Relaxed structures: AgInTe2

In AgInTe2, a fraction x of the In atoms was replaced by Ga. Every composition used one cell of 8 atoms with 2 of these sites, and the atoms and the lattice relaxed.

AgInTe2 (I-42d), relaxed in WC (SIESTA):
{"group": "I-42d", "cell": {"a": 6.475, "c": 12.867}, "sites": [["Ag", "4a", 0, 0, 0], ["In", "4b", 0, 0, 0.5], ["Te", "8d", 0.242, 0.25, 0.125]]}

Ag2InGaTe4 (I-4), relaxed in WC (SIESTA):
{"group": "I-4", "cell": {"a": 6.401, "c": 12.548}, "sites": [["Ag", "2a", 0, 0, 0], ["Ag", "2c", 0, 0.5, 0.25], ["Ga", "2b", 0, 0, 0.5], ["In", "2d", 0, 0.5, 0.75], ["Te", "8g", 0.2381, 0.753, 0.3801]]}
